Relaxed structures: Li2HCl

Films of Li2HCl with (11-20) faces were cut to different thicknesses. Each has the bulk's composition, and bare surfaces. Indices refer to the conventional cell of the ordered crystal (R-3m). On the cubic axes of the simpler crystal in which H and Cl aren't told apart, (11-20) is of the type {110}. The in-plane lattice was held at the bulk's, and all atoms relaxed.

Li2HCl (R-3m), relaxed in r2SCAN (VASP):
{"group": "R-3m", "cell": {"a": 3.348, "c": 16.033}, "sites": [["Cl", "3a", 0, 0, 0], ["H", "3b", 0, 0, 0.5], ["Li", "6c", 0, 0, 0.2396]]}

The (11-20) surface of Li2HCl (R-3m), 5.0 Å film, relaxed in r2SCAN (VASP) (doubtful):
12
Lattice="5.6807 -0.001 0 -1.9728 5.4539 0 0 0 16.3248" pbc="T T F"
Cl -0.986 2.727 6.289
Li 1.302 1.281 6.717
Li 2.406 4.172 6.717
H 2.84 -0.001 6.837
Cl 0 0 8.162
Li 3.712 1.354 8.162
H 1.854 2.726 8.162
Li -0.004 4.099 8.162
H 2.84 -0.001 9.488
Li 1.302 1.281 9.608
Li 2.406 4.172 9.608
Cl -0.986 2.727 10.035

The (11-20) surface of Li2HCl (R-3m), 5.0 Å film, relaxed in PBEsol (GPAW):
12
Lattice="5.6642 0.0018 0 -1.9643 5.4305 0 0 0 16.3248" pbc="T T F"
Cl -0.982 2.715 6.289
Li 1.267 1.298 6.702
Li 2.433 4.135 6.702
H 2.832 0.001 6.83
Cl 0 0 8.162
Li 3.671 1.342 8.162
H 1.85 2.716 8.162
Li 0.029 4.09 8.162
H 2.832 0.001 9.495
Li 1.267 1.298 9.623
Li 2.433 4.135 9.623
Cl -0.982 2.715 10.036

The (11-20) surface of Li2HCl (R-3m), 8.3 Å film, relaxed in r2SCAN (VASP):
20
Lattice="5.6807 -0.001 0 -1.9728 5.4539 0 0 0 19.6497" pbc="T T F"
Cl -0.986 2.727 6.193
Li 1.191 1.369 6.75
Li 2.517 4.084 6.75
H 2.84 -0.001 6.89
Li 3.698 1.342 7.986
H 1.854 2.726 8.037
Li 0.01 4.111 7.986
Cl 0 0 8.138
H 2.84 -0.001 9.825
Li 1.209 1.312 9.825
Cl -0.986 2.727 9.825
Li 2.499 4.141 9.825
Cl 0 0 11.512
H 1.854 2.726 11.613
Li 3.698 1.342 11.664
Li 0.01 4.111 11.664
H 2.84 -0.001 12.76
Li 1.191 1.369 12.899
Li 2.517 4.084 12.899
Cl -0.986 2.727 13.456

The (11-20) surface of Li2HCl (R-3m), 8.3 Å film, relaxed in PBEsol (GPAW):
20
Lattice="5.6642 0.0018 0 -1.9643 5.4305 0 0 0 19.6497" pbc="T T F"
Cl -0.982 2.715 6.216
Li 1.195 1.359 6.74
Li 2.505 4.073 6.74
H 2.832 0.001 6.889
Li 3.655 1.333 8.029
Li 0.045 4.1 8.029
H 1.85 2.716 8.076
Cl 0 0 8.15
H 2.832 0.001 9.825
Li 1.192 1.344 9.825
Cl -0.982 2.715 9.825
Li 2.508 4.089 9.825
Cl 0 0 11.499
Li 3.655 1.333 11.621
H 1.85 2.716 11.574
Li 0.045 4.1 11.621
H 2.832 0.001 12.76
Li 1.195 1.359 12.91
Li 2.505 4.073 12.91
Cl -0.982 2.715 13.434

The (11-20) surface of Li2HCl (R-3m), 11.6 Å film, relaxed in r2SCAN (VASP) (doubtful):
28
Lattice="5.6807 -0.001 0 -1.9728 5.4539 0 0 0 22.9745" pbc="T T F"
Cl -0.986 2.727 6.083
Li 1.23 1.342 6.724
Li 2.477 4.111 6.724
H 2.84 -0.001 6.898
Li 3.742 1.408 7.863
H 1.854 2.726 7.923
Li -0.034 4.045 7.863
Cl 0 0 8.107
Cl -0.986 2.727 9.729
Li 1.165 1.353 9.901
Li 2.543 4.1 9.901
H 2.84 -0.001 10.049
Cl 0 0 11.487
Li 3.618 1.235 11.487
H 1.854 2.726 11.487
Li 0.09 4.218 11.487
H 2.84 -0.001 12.926
Li 1.165 1.353 13.073
Li 2.543 4.1 13.073
Cl -0.986 2.727 13.245
Cl 0 0 14.867
Li 3.742 1.408 15.112
H 1.854 2.726 15.052
Li -0.034 4.045 15.112
H 2.84 -0.001 16.077
Li 1.23 1.342 16.251
Li 2.477 4.111 16.251
Cl -0.986 2.727 16.892

The (11-20) surface of Li2HCl (R-3m), 11.6 Å film, relaxed in PBEsol (GPAW):
28
Lattice="5.6642 0.0018 0 -1.9643 5.4305 0 0 0 22.9745" pbc="T T F"
Cl -0.982 2.715 6.134
Li 1.207 1.347 6.724
Li 2.493 4.086 6.724
H 2.832 0.001 6.896
Li 3.686 1.386 7.935
Li 0.014 4.046 7.935
H 1.85 2.716 7.994
Cl 0 0 8.133
Cl -0.982 2.715 9.754
Li 1.153 1.368 9.886
Li 2.546 4.064 9.886
H 2.832 0.001 10.004
Cl 0 0 11.487
Li 3.586 1.253 11.487
H 1.85 2.716 11.487
Li 0.114 4.18 11.487
H 2.832 0.001 12.971
Li 1.153 1.368 13.088
Li 2.546 4.064 13.088
Cl -0.982 2.715 13.22
Cl 0 0 14.841
Li 3.686 1.386 15.039
H 1.85 2.716 14.981
Li 0.014 4.046 15.039
H 2.832 0.001 16.078
Li 1.207 1.347 16.25
Li 2.493 4.086 16.25
Cl -0.982 2.715 16.841

The (11-20) surface of Li2HCl (R-3m), 15.0 Å film, relaxed in r2SCAN (VASP) (doubtful):
36
Lattice="5.6807 -0.001 0 -1.9728 5.4539 0 0 0 26.2994" pbc="T T F"
Cl -0.986 2.727 6.038
Li 1.241 1.338 6.701
Li 2.467 4.115 6.701
H 2.84 -0.001 6.885
Li 3.749 1.423 7.815
Li -0.042 4.03 7.815
H 1.854 2.726 7.869
Cl 0 0 8.084
Cl -0.986 2.727 9.684
Li 1.155 1.345 9.918
Li 2.553 4.107 9.918
H 2.84 -0.001 10.116
H 1.854 2.726 11.435
Cl 0 0 11.487
Li 3.606 1.284 11.454
Li 0.102 4.169 11.454
H 2.84 -0.001 13.15
Li 1.085 1.414 13.15
Cl -0.986 2.727 13.15
Li 2.623 4.039 13.15
Cl 0 0 14.812
Li 3.606 1.284 14.845
Li 0.102 4.169 14.845
H 1.854 2.726 14.865
H 2.84 -0.001 16.184
Li 1.155 1.345 16.381
Li 2.553 4.107 16.381
Cl -0.986 2.727 16.615
Cl 0 0 18.215
H 1.854 2.726 18.431
Li 3.749 1.423 18.484
Li -0.042 4.03 18.484
H 2.84 -0.001 19.414
Li 1.241 1.338 19.598
Li 2.467 4.115 19.598
Cl -0.986 2.727 20.261

The (11-20) surface of Li2HCl (R-3m), 15.0 Å film, relaxed in PBEsol (GPAW):
36
Lattice="5.6642 0.0018 0 -1.9643 5.4305 0 0 0 26.2994" pbc="T T F"
Cl -0.982 2.715 6.084
Li 1.209 1.342 6.702
Li 2.491 4.09 6.702
H 2.832 0.001 6.878
Li 3.695 1.405 7.881
H 1.85 2.716 7.94
Li 0.005 4.027 7.881
Cl 0 0 8.117
Cl -0.982 2.715 9.711
Li 1.151 1.361 9.901
Li 2.548 4.072 9.901
H 2.832 0.001 10.061
H 1.85 2.716 11.448
Cl 0 0 11.49
Li 3.591 1.275 11.458
Li 0.108 4.158 11.458
H 2.832 0.001 13.15
Li 1.108 1.409 13.15
Cl -0.982 2.715 13.15
Li 2.592 4.023 13.15
Cl 0 0 14.81
Li 3.591 1.275 14.841
Li 0.108 4.158 14.841
H 1.85 2.716 14.852
H 2.832 0.001 16.238
Li 1.151 1.361 16.398
Li 2.548 4.072 16.398
Cl -0.982 2.715 16.589
Cl 0 0 18.183
Li 3.695 1.405 18.419
H 1.85 2.716 18.359
Li 0.005 4.027 18.419
H 2.832 0.001 19.421
Li 1.209 1.342 19.598
Li 2.491 4.09 19.598
Cl -0.982 2.715 20.216
